Relaxed structures: MgNbRuNi

In MgNbRuNi, a fraction x of the Ru atoms was replaced by Fe. Every composition used one cell of 16 atoms with 4 of these sites, and the atoms and the lattice relaxed.

MgNbRuNi (F-43m), relaxed in PBEsol (VASP):
{"group": "F-43m", "cell": {"a": 6.127}, "sites": [["Mg", "4a", 0, 0, 0], ["Nb", "4b", 0, 0, 0.5], ["Ni", "4d", 0.25, 0.25, 0.75], ["Ru", "4c", 0.25, 0.25, 0.25]]}

MgNbRuNi (F-43m), relaxed in BEEF-vdW (VASP):
{"group": "F-43m", "cell": {"a": 6.217}, "sites": [["Mg", "4a", 0, 0, 0], ["Nb", "4b", 0, 0, 0.5], ["Ni", "4d", 0.25, 0.25, 0.75], ["Ru", "4c", 0.25, 0.25, 0.25]]}

Mg4Nb4FeRu3Ni4 (P-43m), relaxed in PBEsol (VASP):
{"group": "P-43m", "cell": {"a": 6.094}, "sites": [["Fe", "1a", 0, 0, 0], ["Mg", "4e", 0.2486, 0.2486, 0.7514], ["Nb", "4e", 0.2454, 0.2454, 0.2454], ["Ni", "1b", 0.5, 0.5, 0.5], ["Ni", "3d", 0, 0, 0.5], ["Ru", "3c", 0, 0.5, 0.5]]}

Mg4Nb4FeRu3Ni4 (P-43m), relaxed in BEEF-vdW (VASP):
{"group": "P-43m", "cell": {"a": 6.184}, "sites": [["Fe", "1a", 0, 0, 0], ["Mg", "4e", 0.2485, 0.2485, 0.7515], ["Nb", "4e", 0.2456, 0.2456, 0.2456], ["Ni", "1b", 0.5, 0.5, 0.5], ["Ni", "3d", 0, 0, 0.5], ["Ru", "3c", 0, 0.5, 0.5]]}

Mg4Nb4Fe3RuNi4 (P-43m), relaxed in PBEsol (VASP):
{"group": "P-43m", "cell": {"a": 6.026}, "sites": [["Fe", "3d", 0, 0, 0.5], ["Mg", "4e", 0.2485, 0.2485, 0.2485], ["Nb", "4e", 0.2459, 0.2459, 0.7541], ["Ni", "1a", 0, 0, 0], ["Ni", "3c", 0, 0.5, 0.5], ["Ru", "1b", 0.5, 0.5, 0.5]]}

Mg4Nb4Fe3RuNi4 (P-43m), relaxed in BEEF-vdW (VASP):
{"group": "P-43m", "cell": {"a": 6.117}, "sites": [["Fe", "3d", 0, 0, 0.5], ["Mg", "4e", 0.2486, 0.2486, 0.2486], ["Nb", "4e", 0.246, 0.246, 0.754], ["Ni", "1a", 0, 0, 0], ["Ni", "3c", 0, 0.5, 0.5], ["Ru", "1b", 0.5, 0.5, 0.5]]}

MgNbFeNi (F-43m), relaxed in r2SCAN (VASP):
{"group": "F-43m", "cell": {"a": 6.018}, "sites": [["Fe", "4c", 0.25, 0.25, 0.25], ["Mg", "4a", 0, 0, 0], ["Nb", "4b", 0, 0, 0.5], ["Ni", "4d", 0.25, 0.25, 0.75]]}

MgNbFeNi (F-43m), relaxed in PBEsol (VASP):
{"group": "F-43m", "cell": {"a": 5.991}, "sites": [["Fe", "4c", 0.25, 0.25, 0.25], ["Mg", "4a", 0, 0, 0], ["Nb", "4b", 0, 0, 0.5], ["Ni", "4d", 0.25, 0.25, 0.75]]}

MgNbFeNi (F-43m), relaxed in BEEF-vdW (VASP):
{"group": "F-43m", "cell": {"a": 6.082}, "sites": [["Fe", "4c", 0.25, 0.25, 0.25], ["Mg", "4a", 0, 0, 0], ["Nb", "4b", 0, 0, 0.5], ["Ni", "4d", 0.25, 0.25, 0.75]]}
